Computed properties of HfTi2Si6 (C222)

HfTi2Si6 was modelled from HfMo2Si6 (C222; itself made from TiMo2Si6 by substitution) by replacing Mo by Ti.

Method
We optimised the atoms and lattice with plane-wave r2SCAN in our DFT code, keeping the symmetry. For comparison we relaxed it with the hybrid HSE06 (our DFT code).

Computing times, on virtual CPUs of a shared AMD EPYC server
Method | k-points | One run
r2SCAN (our DFT code) | 8×8×5 | 66 s on 1 CPU
MS1 (VASP) | 8×8×5 | not given
MS2 (VASP) | 8×8×5 | not given
HSE06 (our DFT code) | 8×8×5 | 56 s on 6 CPUs
HSEsol (our DFT code) | 8×8×5 | 58 s on 6 CPUs
PBEsol+DMFT (w2dynamics) | 8×8×6 | not given
One run is the wall time to compute the 9-atom cell from scratch, at fixed geometry with those k-points, plus any analysis of its bands, orbitals and charges, which differs between methods. DMFT's k-points and times are for primitive cells, which can have fewer atoms, and one run covers its bands and all the iterations of its loop.

The resistivity is only the part that phonons cause in a perfect, ordered crystal, by the Boltzmann equation with harmonic phonons and no thermal expansion. In tests, half of 74 compounds measured 1.1 to 2 times r2SCAN's value, or 1.2 to 2.1 times PBEsol's, in part from their defects. A quarter measured more, carbides often several times as much, and a few about a third less than was computed. Spin-orbit coupling is left out, and can matter with Hf: in tests with Ta, W, Re, Ir and Pt, leaving it out put the resistivity 4 to 36% low. The mean over directions is the inverse of the mean conductivity, and is near a polycrystal's value. HSE06 tends to make a metal's bands too wide and its moments too large, so a GGA is often nearer to measurement.

Structure
data_HfTi2Si6
_symmetry_space_group_name_H-M 'C222'
_symmetry_Int_Tables_number 21
_cell_length_a 4.818
_cell_length_b 8.267
_cell_length_c 6.646
_cell_angle_alpha 90
_cell_angle_beta 90
_cell_angle_gamma 90
loop_
_atom_site_label
_atom_site_fract_x
_atom_site_fract_y
_atom_site_fract_z
Si1 0 0.1602 0.5
Si2 0.2375 0.0826 0.161
Ti1 0.25 0.75 0.1681
Hf1 0 0.5 0.5

Properties
Property | r2SCAN | HSE06
Formation energy (eV/atom) | −0.478 | −0.518
Volume per atom (Å³) | 14.71 | 14.65
Resistivity from phonons at 300 K (mean over directions), in μΩ cm | 15.4 | n/a

It has no band gap in r2SCAN, and the states at the Fermi level are mainly Ti d and Si p. It has none in HSE06 or HSEsol either. AM05 in the program VASP disagrees on the formation energy, giving −0.660 eV/atom. Dynamical mean-field theory (PBEsol+DMFT in w2dynamics; U = 3.7 eV and J = 0.57 eV on Ti d) describes the paramagnet at 600 K. Such results depend on U and J. The paramagnet is a Fermi liquid. It has a mass enhancement of 1.1 and no large unscreened d moment.

Stability
At 0 K, r2SCAN finds no imaginary vibration in a supercell of 162 atoms.